Relaxed structures: Hf3Ta2N5

Biaxial strain was applied to Hf3Ta2N5 in the (001) plane. Positive strain is tensile. Indices refer to the conventional cell of the ordered crystal (C2/m). On the cubic axes of the simpler crystal in which Ta and Hf aren't told apart, (001) is of the type {311}. The atoms and the rest of the lattice relaxed, so that the only stress is the imposed one.

Hf3Ta2N5 (C2/m), +1.2% biaxial strain in the (001) plane, relaxed in r2SCAN (VASP):
{"group": "C2/m", "cell": {"a": 10.726, "b": 3.193, "c": 7.62, "beta": 119.45}, "sites": [["Hf", "2a", 0, 0, 0], ["Hf", "4i", 0.1006, 0.5, 0.409], ["N", "2c", 0, 0, 0.5], ["N", "4i", 0.0895, 0.5, 0.8924], ["N", "4i", 0.1984, 0, 0.2971], ["Ta", "4i", 0.2048, 0, 0.8209]]}

Hf3Ta2N5 (C2/m), +1.2% biaxial strain in the (001) plane, relaxed in PBEsol (VASP):
{"group": "C2/m", "cell": {"a": 10.578, "b": 3.183, "c": 7.593, "beta": 119.36}, "sites": [["Hf", "2a", 0, 0, 0], ["Hf", "4i", 0.1002, 0.5, 0.4042], ["N", "2c", 0, 0, 0.5], ["N", "4i", 0.0954, 0.5, 0.8969], ["N", "4i", 0.2003, 0, 0.2979], ["Ta", "4i", 0.2033, 0, 0.812]]}

Hf3Ta2N5 (C2/m), +2.4% biaxial strain in the (001) plane, relaxed in r2SCAN (VASP):
{"group": "C2/m", "cell": {"a": 10.853, "b": 3.231, "c": 7.591, "beta": 119.81}, "sites": [["Hf", "2a", 0, 0, 0], ["Hf", "4i", 0.1005, 0.5, 0.4111], ["N", "2c", 0, 0, 0.5], ["N", "4i", 0.0889, 0.5, 0.8929], ["N", "4i", 0.1976, 0, 0.2973], ["Ta", "4i", 0.204, 0, 0.822]]}

Hf3Ta2N5 (C2/m), +2.4% biaxial strain in the (001) plane, relaxed in PBEsol (VASP):
{"group": "C2/m", "cell": {"a": 10.704, "b": 3.221, "c": 7.535, "beta": 119.44}, "sites": [["Hf", "2a", 0, 0, 0], ["Hf", "4i", 0.1007, 0.5, 0.4058], ["N", "2c", 0, 0, 0.5], ["N", "4i", 0.0947, 0.5, 0.8963], ["N", "4i", 0.1997, 0, 0.2973], ["Ta", "4i", 0.2033, 0, 0.8132]]}

Hf3Ta2N5 (C2/m), +3.6% biaxial strain in the (001) plane, relaxed in r2SCAN (VASP):
{"group": "C2/m", "cell": {"a": 10.979, "b": 3.269, "c": 7.579, "beta": 120.32}, "sites": [["Hf", "2a", 0, 0, 0], ["Hf", "4i", 0.1002, 0.5, 0.4133], ["N", "2c", 0, 0, 0.5], ["N", "4i", 0.0884, 0.5, 0.894], ["N", "4i", 0.1968, 0, 0.298], ["Ta", "4i", 0.2027, 0, 0.8231]]}

Hf3Ta2N5 (C2/m), +3.6% biaxial strain in the (001) plane, relaxed in PBEsol (VASP):
{"group": "C2/m", "cell": {"a": 10.83, "b": 3.258, "c": 7.496, "beta": 119.65}, "sites": [["Hf", "2a", 0, 0, 0], ["Hf", "4i", 0.1008, 0.5, 0.4075], ["N", "2c", 0, 0, 0.5], ["N", "4i", 0.094, 0.5, 0.8962], ["N", "4i", 0.1993, 0, 0.2971], ["Ta", "4i", 0.2029, 0, 0.8145]]}

Hf3Ta2N5 (C2/m), +3.6% biaxial strain in the (001) plane, other dimensions held, relaxed in r2SCAN (VASP):
{"group": "C2/m", "cell": {"a": 10.98, "b": 3.269, "c": 7.731, "beta": 120.11}, "sites": [["Hf", "2a", 0, 0, 0], ["Hf", "4i", 0.0995, 0.5, 0.4123], ["N", "2c", 0, 0, 0.5], ["N", "4i", 0.088, 0.5, 0.8933], ["N", "4i", 0.1974, 0, 0.298], ["Ta", "4i", 0.2035, 0, 0.8252]]}

Hf3Ta2N5 (C2/m), +3.6% biaxial strain in the (001) plane, other dimensions held, relaxed in PBEsol (VASP):
{"group": "C2/m", "cell": {"a": 10.829, "b": 3.258, "c": 7.722, "beta": 120.19}, "sites": [["Hf", "2a", 0, 0, 0], ["Hf", "4i", 0.0987, 0.5, 0.4064], ["N", "2c", 0, 0, 0.5], ["N", "4i", 0.0939, 0.5, 0.8977], ["N", "4i", 0.2001, 0, 0.298], ["Ta", "4i", 0.202, 0, 0.8158]]}
